Relaxed structures: La2Ni2GeAs

In La2Ni2GeAs, one Ge atom in 4 was replaced by Al, Si or In. All runs used one cell of 24 atoms, in which the atoms and the lattice relaxed.

La2Ni2GeAs (P-6m2), relaxed in HSE06:
{"group": "P-6m2", "cell": {"a": 4.164, "c": 8.319}, "sites": [["As", "1e", "2/3", "1/3", 0], ["Ge", "1d", "1/3", "2/3", 0.5], ["La", "2g", 0, 0, 0.2471], ["Ni", "1c", "1/3", "2/3", 0], ["Ni", "1f", "2/3", "1/3", 0.5]]}

Al substituting for Ge in La2Ni2GeAs (P-6m2), 1 in 4, relaxed in r2SCAN:
{"group": "P-6m2", "cell": {"a": 8.316, "c": 8.426}, "sites": [["Al", "1b", 0, 0, 0.5], ["As", "1e", "2/3", "1/3", 0], ["As", "3j", 0.1664, 0.3328, 0], ["Ge", "3k", 0.5008, 0.0016, 0.5], ["La", "2h", "1/3", "2/3", 0.2467], ["La", "6n", 0.3376, 0.1688, 0.2483], ["Ni", "1a", 0, 0, 0], ["Ni", "1f", "2/3", "1/3", 0.5], ["Ni", "3j", 0.0009, 0.5005, 0], ["Ni", "3k", 0.1674, 0.3348, 0.5]]}

Al substituting for Ge in La2Ni2GeAs (P-6m2), 1 in 4, relaxed in PBEsol:
{"group": "P-6m2", "cell": {"a": 8.245, "c": 8.282}, "sites": [["Al", "1b", 0, 0, 0.5], ["As", "1e", "2/3", "1/3", 0], ["As", "3j", 0.1664, 0.3328, 0], ["Ge", "3k", 0.5011, 0.0021, 0.5], ["La", "2h", "1/3", "2/3", 0.2469], ["La", "6n", 0.3377, 0.1688, 0.2475], ["Ni", "1a", 0, 0, 0], ["Ni", "1f", "2/3", "1/3", 0.5], ["Ni", "3j", 0.0008, 0.5004, 0], ["Ni", "3k", 0.168, 0.336, 0.5]]}

Al substituting for Ge in La2Ni2GeAs (P-6m2), 1 in 4, relaxed in HSE06:
{"group": "P-6m2", "cell": {"a": 8.384, "c": 8.235}, "sites": [["Al", "1b", 0, 0, 0.5], ["As", "1e", "2/3", "1/3", 0], ["As", "3j", 0.1657, 0.3313, 0], ["Ge", "3k", 0.5005, 0.001, 0.5], ["La", "2h", "1/3", "2/3", 0.2415], ["La", "6n", 0.3399, 0.17, 0.2452], ["Ni", "1a", 0, 0, 0], ["Ni", "1f", "2/3", "1/3", 0.5], ["Ni", "3j", 0.0011, 0.5005, 0], ["Ni", "3k", 0.1654, 0.3308, 0.5]]}

Si substituting for Ge in La2Ni2GeAs (P-6m2), 1 in 4, relaxed in r2SCAN:
{"group": "P-6m2", "cell": {"a": 8.276, "c": 8.432}, "sites": [["As", "1e", "2/3", "1/3", 0], ["As", "3j", 0.1666, 0.3332, 0], ["Ge", "3k", 0.0016, 0.5008, 0.5], ["La", "2h", "1/3", "2/3", 0.2489], ["La", "6n", 0.3329, 0.1664, 0.2508], ["Ni", "1a", 0, 0, 0], ["Ni", "1f", "2/3", "1/3", 0.5], ["Ni", "3j", 0.0002, 0.5001, 0], ["Ni", "3k", 0.1625, 0.3249, 0.5], ["Si", "1b", 0, 0, 0.5]]}

Si substituting for Ge in La2Ni2GeAs (P-6m2), 1 in 4, relaxed in PBEsol:
{"group": "P-6m2", "cell": {"a": 8.202, "c": 8.299}, "sites": [["As", "1e", "2/3", "1/3", 0], ["As", "3j", 0.1666, 0.3332, 0], ["Ge", "3k", 0.0017, 0.5009, 0.5], ["La", "2h", "1/3", "2/3", 0.2483], ["La", "6n", 0.3328, 0.1664, 0.2502], ["Ni", "1a", 0, 0, 0], ["Ni", "1f", "2/3", "1/3", 0.5], ["Ni", "3j", 0.0002, 0.5001, 0], ["Ni", "3k", 0.1627, 0.3255, 0.5], ["Si", "1b", 0, 0, 0.5]]}

Si substituting for Ge in La2Ni2GeAs (P-6m2), 1 in 4, relaxed in HSE06:
{"group": "P-6m2", "cell": {"a": 8.308, "c": 8.329}, "sites": [["As", "1e", "2/3", "1/3", 0], ["As", "3j", 0.1666, 0.3333, 0], ["Ge", "3k", 0.0016, 0.5008, 0.5], ["La", "2h", "1/3", "2/3", 0.2464], ["La", "6n", 0.3326, 0.1663, 0.2481], ["Ni", "1a", 0, 0, 0], ["Ni", "1f", "2/3", "1/3", 0.5], ["Ni", "3j", 0.0001, 0.5001, 0], ["Ni", "3k", 0.1627, 0.3253, 0.5], ["Si", "1b", 0, 0, 0.5]]}

In substituting for Ge in La2Ni2GeAs (P-6m2), 1 in 4, relaxed in r2SCAN:
{"group": "P-6m2", "cell": {"a": 8.371, "c": 8.424}, "sites": [["As", "1e", "2/3", "1/3", 0], ["As", "3j", 0.1667, 0.3333, 0], ["Ge", "3k", 0.5029, 0.0057, 0.5], ["In", "1b", 0, 0, 0.5], ["La", "2h", "1/3", "2/3", 0.2482], ["La", "6n", 0.34, 0.17, 0.2444], ["Ni", "1a", 0, 0, 0], ["Ni", "1f", "2/3", "1/3", 0.5], ["Ni", "3j", 0.0005, 0.5003, 0], ["Ni", "3k", 0.1767, 0.3534, 0.5]]}

In substituting for Ge in La2Ni2GeAs (P-6m2), 1 in 4, relaxed in PBEsol:
{"group": "P-6m2", "cell": {"a": 8.305, "c": 8.264}, "sites": [["As", "1e", "2/3", "1/3", 0], ["As", "3j", 0.1665, 0.333, 0], ["Ge", "3k", 0.503, 0.0061, 0.5], ["In", "1b", 0, 0, 0.5], ["La", "2h", "1/3", "2/3", 0.248], ["La", "6n", 0.3401, 0.1701, 0.2439], ["Ni", "1a", 0, 0, 0], ["Ni", "1f", "2/3", "1/3", 0.5], ["Ni", "3j", 0.0005, 0.5003, 0], ["Ni", "3k", 0.1768, 0.3535, 0.5]]}

In substituting for Ge in La2Ni2GeAs (P-6m2), 1 in 4, relaxed in HSE06:
{"group": "P-6m2", "cell": {"a": 8.418, "c": 8.288}, "sites": [["As", "1e", "2/3", "1/3", 0], ["As", "3j", 0.1664, 0.3328, 0], ["Ge", "3k", 0.5031, 0.0061, 0.5], ["In", "1b", 0, 0, 0.5], ["La", "2h", "1/3", "2/3", 0.2436], ["La", "6n", 0.3412, 0.1706, 0.2402], ["Ni", "1a", 0, 0, 0], ["Ni", "1f", "2/3", "1/3", 0.5], ["Ni", "3j", 0.0005, 0.5002, 0], ["Ni", "3k", 0.1763, 0.3526, 0.5]]}
